Relaxed structures: Al2PAs

In strained Al2PAs, one P atom in 9 was replaced by Ge, Se or Te. All runs used one cell of 36 atoms, in which the atoms and the lattice normal to the strained plane relaxed.

Al2PAs (P3m1), under +1.2% of biaxial strain in the (0001) plane, relaxed in PBE (GPAW):
{"group": "P3m1", "cell": {"a": 4.011, "c": 6.486}, "sites": [["Al", "1b", "1/3", "2/3", 0.9916], ["Al", "1c", "2/3", "1/3", 0.5076], ["As", "1b", "1/3", "2/3", 0.3755], ["P", "1c", "2/3", "1/3", 0.8774]]}

Ge substituting for P in Al2PAs (P3m1), under +1.2% of biaxial strain in the (0001) plane, 1 in 9, relaxed in PBE (GPAW):
{"group": "R3m", "cell": {"a": 12.033, "c": 19.561}, "sites": [["Al", "3a", 0, 0, 0.28], ["Al", "3a", 0, 0, 0.6142], ["Al", "3a", 0, 0, 0.9445], ["Al", "9b", 0.1067, 0.5534, 0.776], ["Al", "9b", 0.11, 0.555, 0.4409], ["Al", "9b", 0.1111, 0.5556, 0.1081], ["Al", "18c", 0.0006, 0.3339, 0.6144], ["As", "9b", 0.1093, 0.5546, 0.9036], ["As", "9b", 0.1097, 0.5549, 0.5681], ["As", "9b", 0.1111, 0.2222, 0.5694], ["Ge", "3a", 0, 0, 0.0705], ["P", "3a", 0, 0, 0.4032], ["P", "3a", 0, 0, 0.737], ["P", "18c", 0.0007, 0.335, 0.0703]]}

Se substituting for P in Al2PAs (P3m1), under +1.2% of biaxial strain in the (0001) plane, 1 in 9, relaxed in PBE (GPAW):
{"group": "R3m", "cell": {"a": 12.033, "c": 19.423}, "sites": [["Al", "3a", 0, 0, 0.28], ["Al", "3a", 0, 0, 0.6144], ["Al", "3a", 0, 0, 0.9399], ["Al", "9b", 0.0962, 0.5481, 0.7762], ["Al", "9b", 0.1108, 0.2216, 0.4414], ["Al", "9b", 0.1109, 0.2217, 0.7751], ["Al", "18c", 0, 0.3324, 0.6137], ["As", "9b", 0.1089, 0.5545, 0.5701], ["As", "9b", 0.1108, 0.2215, 0.5697], ["As", "9b", 0.1109, 0.5554, 0.9032], ["P", "3a", 0, 0, 0.4032], ["P", "3a", 0, 0, 0.7378], ["P", "18c", 0.0022, 0.3342, 0.4035], ["Se", "3a", 0, 0, 0.0704]]}

Te substituting for P in Al2PAs (P3m1), under +1.2% of biaxial strain in the (0001) plane, 1 in 9, relaxed in PBE (GPAW):
{"group": "R3m", "cell": {"a": 12.033, "c": 19.538}, "sites": [["Al", "3a", 0, 0, 0.28], ["Al", "3a", 0, 0, 0.6148], ["Al", "3a", 0, 0, 0.9319], ["Al", "9b", 0.0857, 0.5429, 0.7793], ["Al", "9b", 0.1107, 0.2213, 0.4415], ["Al", "9b", 0.1108, 0.5554, 0.441], ["Al", "18c", 0.0007, 0.3349, 0.2808], ["As", "9b", 0.1063, 0.5531, 0.5682], ["As", "9b", 0.1094, 0.5547, 0.9048], ["As", "9b", 0.1107, 0.2214, 0.5697], ["P", "3a", 0, 0, 0.4031], ["P", "3a", 0, 0, 0.7378], ["P", "18c", 0.0034, 0.3341, 0.4034], ["Te", "3a", 0, 0, 0.0698]]}
